HfZr2S3Se3 (P3m1)

The starting structure is that of ZrS2 (P-3m1), with 1/3 of the Zr replaced by Hf and 1/2 of the S replaced by Se in one ordered arrangement.

We optimised the atoms and lattice with plane-wave r2SCAN+D3(BJ) in VASP, keeping the symmetry. We then ran G0W0@PBE (VASP) on the result. For comparison we relaxed it with rev-vdW-DF2 (VASP).

Computing times, on virtual CPUs of a shared Intel Xeon server
Method | k-points | One run
r2SCAN+D3(BJ) (VASP) | 8×8×2 | not given
r2SCAN+D3(BJ) (GPAW) | 8×8×2 | 6.5 min on 8 CPUs
rev-vdW-DF2 (VASP) | 8×8×2 | not given
r2SCAN+rVV10 (VASP) | 8×8×2 | not given
HSE06 (VASP) | 5×5×1 | not given
G0W0@PBE (VASP) | 4×4×1 | not given
One run is the wall time to compute the 9-atom cell from scratch, at fixed geometry with those k-points, plus any analysis of its bands, orbitals and charges, which differs between methods.

The G0W0@PBE gap is rough, as its k-mesh is coarse. The formation energy's elemental references include the S8 molecule.

data_HfZr2S3Se3
_symmetry_space_group_name_H-M 'P3m1'
_symmetry_Int_Tables_number 156
_cell_length_a 3.712
_cell_length_b 3.712
_cell_length_c 18.045
_cell_angle_alpha 90
_cell_angle_beta 90
_cell_angle_gamma 120
loop_
_atom_site_label
_atom_site_fract_x
_atom_site_fract_y
_atom_site_fract_z
S1 0.6667 0.3333 0.4153
S2 0.3333 0.6667 0.5808
S3 0.6667 0.3333 0.0837
Se1 0.6667 0.3333 0.7481
Se2 0.3333 0.6667 0.9164
Se3 0.3333 0.6667 0.2515
Zr1 0 0 0.0064
Zr2 0 0 0.6582
Hf1 0 0 0.3395

Property | r2SCAN+D3(BJ) | G0W0@PBE | rev-vdW-DF2
Band gap (eV) | 0.91 | 1.35 | 0.47
Formation energy (eV/atom) | −1.724 | n/a | −1.538
Volume per atom (Å³) | 23.92 | n/a | 23.63
Harmonic-mean electron mass (m_e) | 0.611 | n/a | 0.525

In r2SCAN+D3(BJ) the gap is indirect; the valence edge is mainly Se p and S p; the conduction edge is mainly Zr d.

At 0 K, the machine-learned potential PET-MAD-S 1.6+D3(BJ) finds no imaginary vibration in a supercell of 36 atoms.